Computed properties of LaYSc2Cu4O8 (C2/m)

LaYSc2Cu4O8 was built from YScCu2O4 (P-3m1) by replacing 50% of the Y by La in an ordered pattern.

We optimised the atoms and lattice with plane-wave r2SCAN in VASP, keeping the symmetry. We then ran the hybrid HSE06 (VASP) on the result. For comparison we relaxed it with PBEsol (Quantum ESPRESSO) and the machine-learned potential MACE-MPA-0.

Computing times, on virtual CPUs of a shared Intel Xeon server
Method | k-points | One run
r2SCAN (VASP) | 7×7×7 | not given
PBEsol (Quantum ESPRESSO) | 7×7×7 | 11 min on 16 CPUs
HSE06 (VASP) | 4×4×4 | not given
MACE-MPA-0 | n/a | under 1 s on 1 CPU
One run is the wall time to compute the 16-atom cell from scratch, at fixed geometry with those k-points, plus any analysis of its bands, orbitals and charges, which differs between methods.

data_LaYSc2Cu4O8
_symmetry_space_group_name_H-M 'C2/m'
_symmetry_Int_Tables_number 12
_cell_length_a 23.547
_cell_length_b 3.453
_cell_length_c 6.021
_cell_angle_alpha 90
_cell_angle_beta 104.68
_cell_angle_gamma 90
loop_
_atom_site_label
_atom_site_fract_x
_atom_site_fract_y
_atom_site_fract_z
O1 0.0495 0 0.7006
O2 0.551 0 0.2363
O3 0.7907 0 0.1242
O4 0.29 0 0.6228
Sc1 0.2498 0 0.2494
Cu1 0.1295 0 0.7813
Cu2 0.6306 0 0.3149
La1 0 0 0
Y1 0 0.5 0.5

La has 6 O at 2.36 to 2.38 Å; Y has 6 O at 2.22 to 2.25 Å; Sc has 6 O at 2.20 to 2.21 Å.

At 0 K, MACE-MPA-0 finds no imaginary vibration in a supercell of 64 atoms.

Band gap (eV): r2SCAN gives 2.62, HSE06 gives 3.65, PBEsol gives 2.31
Formation energy (eV/atom): r2SCAN gives −2.518, PBEsol gives −2.315, MACE-MPA-0 gives −2.418
Volume per atom (Å³): r2SCAN gives 14.80, PBEsol gives 14.50, MACE-MPA-0 gives 15.17
Bulk modulus (GPa): MACE-MPA-0 gives 116

In r2SCAN the gap is nearly direct in this ordered cell; the valence edge is mainly Cu d.